Relaxed structures: CaAlSi

In CaAlSi, every Al atom was replaced by Zn, Ga or Ge. Each began in the structure of CaAlSi, and the atoms and the lattice relaxed within its symmetry.

CaAlSi (Imma), relaxed in SG4 (VASP):
{"group": "Imma", "cell": {"a": 5.39, "b": 5.478, "c": 7.709}, "sites": [["Al", "4c", 0.25, 0.25, 0.25], ["Ca", "4e", 0, 0.25, 0.6237], ["Si", "4a", 0, 0, 0]]}

CaAlSi (Imma), relaxed in r2SCAN (our DFT code):
{"group": "Imma", "cell": {"a": 5.393, "b": 5.536, "c": 7.758}, "sites": [["Al", "4c", 0.25, 0.25, 0.25], ["Ca", "4e", 0, 0.25, 0.6227], ["Si", "4a", 0, 0, 0]]}

CaAlSi (Imma), relaxed in HSE06 (our DFT code):
{"group": "Imma", "cell": {"a": 5.426, "b": 5.51, "c": 7.805}, "sites": [["Al", "4c", 0.25, 0.25, 0.25], ["Ca", "4e", 0, 0.25, 0.6222], ["Si", "4a", 0, 0, 0]]}

CaZnSi (Imma), relaxed in SG4 (VASP):
{"group": "Imma", "cell": {"a": 5.235, "b": 5.481, "c": 7.596}, "sites": [["Ca", "4e", 0, 0.25, 0.6289], ["Si", "4a", 0, 0, 0], ["Zn", "4c", 0.25, 0.25, 0.25]]}

CaZnSi (Imma), relaxed in r2SCAN (our DFT code):
{"group": "Imma", "cell": {"a": 5.241, "b": 5.549, "c": 7.652}, "sites": [["Ca", "4e", 0, 0.25, 0.6281], ["Si", "4a", 0, 0, 0], ["Zn", "4c", 0.25, 0.25, 0.25]]}

CaZnSi (Imma), relaxed in HSE06 (our DFT code):
{"group": "Imma", "cell": {"a": 5.265, "b": 5.604, "c": 7.725}, "sites": [["Ca", "4e", 0, 0.25, 0.6286], ["Si", "4a", 0, 0, 0], ["Zn", "4c", 0.25, 0.25, 0.25]]}

CaGaSi (Imma), relaxed in PBEsol (our DFT code):
{"group": "Imma", "cell": {"a": 5.38, "b": 5.42, "c": 7.692}, "sites": [["Ca", "4e", 0, 0.25, 0.6241], ["Ga", "4c", 0.25, 0.25, 0.25], ["Si", "4a", 0, 0, 0]]}

CaGaSi (Imma), relaxed in SG4 (VASP):
{"group": "Imma", "cell": {"a": 5.387, "b": 5.419, "c": 7.692}, "sites": [["Ca", "4e", 0, 0.25, 0.6243], ["Ga", "4c", 0.25, 0.25, 0.25], ["Si", "4a", 0, 0, 0]]}

CaGaSi (Imma), relaxed in r2SCAN (our DFT code):
{"group": "Imma", "cell": {"a": 5.406, "b": 5.47, "c": 7.745}, "sites": [["Ca", "4e", 0, 0.25, 0.6237], ["Ga", "4c", 0.25, 0.25, 0.25], ["Si", "4a", 0, 0, 0]]}

CaGaSi (Imma), relaxed in HSE06 (our DFT code):
{"group": "Imma", "cell": {"a": 5.428, "b": 5.47, "c": 7.848}, "sites": [["Ca", "4e", 0, 0.25, 0.6234], ["Ga", "4c", 0.25, 0.25, 0.25], ["Si", "4a", 0, 0, 0]]}

CaGeSi (Imma), unstable to distortion according to a learned potential, relaxed in SG4 (VASP):
{"group": "Imma", "cell": {"a": 5.234, "b": 5.707, "c": 7.73}, "sites": [["Ca", "4e", 0, 0.25, 0.1165], ["Ge", "4b", 0, 0, 0.5], ["Si", "4d", 0.25, 0.25, 0.75]]}

CaGeSi (Imma), unstable to distortion according to a learned potential, relaxed in r2SCAN (our DFT code):
{"group": "Imma", "cell": {"a": 5.249, "b": 5.778, "c": 7.804}, "sites": [["Ca", "4e", 0, 0.25, 0.1156], ["Ge", "4b", 0, 0, 0.5], ["Si", "4d", 0.25, 0.25, 0.75]]}

CaGeSi (Imma), unstable to distortion according to a learned potential, relaxed in HSE06 (our DFT code):
{"group": "Imma", "cell": {"a": 5.249, "b": 5.831, "c": 7.81}, "sites": [["Ca", "4e", 0, 0.25, 0.1149], ["Ge", "4b", 0, 0, 0.5], ["Si", "4d", 0.25, 0.25, 0.75]]}

CaZnSi (Imma), held on the lattice of CaAlSi, relaxed in PBEsol (our DFT code):
{"group": "Imma", "cell": {"a": 5.382, "b": 5.482, "c": 7.709}, "sites": [["Ca", "4e", 0, 0.25, 0.6287], ["Si", "4a", 0, 0, 0], ["Zn", "4c", 0.25, 0.25, 0.25]]}

CaZnSi (Imma), held on the lattice of CaAlSi, relaxed in SG4 (VASP):
{"group": "Imma", "cell": {"a": 5.39, "b": 5.478, "c": 7.709}, "sites": [["Ca", "4e", 0, 0.25, 0.6289], ["Si", "4a", 0, 0, 0], ["Zn", "4c", 0.25, 0.25, 0.25]]}

CaZnSi (Imma), held on the lattice of CaAlSi, relaxed in r2SCAN (our DFT code):
{"group": "Imma", "cell": {"a": 5.393, "b": 5.536, "c": 7.758}, "sites": [["Ca", "4e", 0, 0.25, 0.628], ["Si", "4a", 0, 0, 0], ["Zn", "4c", 0.25, 0.25, 0.25]]}

CaZnSi (Imma), held on the lattice of CaAlSi, relaxed in HSE06 (our DFT code):
{"group": "Imma", "cell": {"a": 5.426, "b": 5.51, "c": 7.805}, "sites": [["Ca", "4e", 0, 0.25, 0.629], ["Si", "4a", 0, 0, 0], ["Zn", "4c", 0.25, 0.25, 0.25]]}
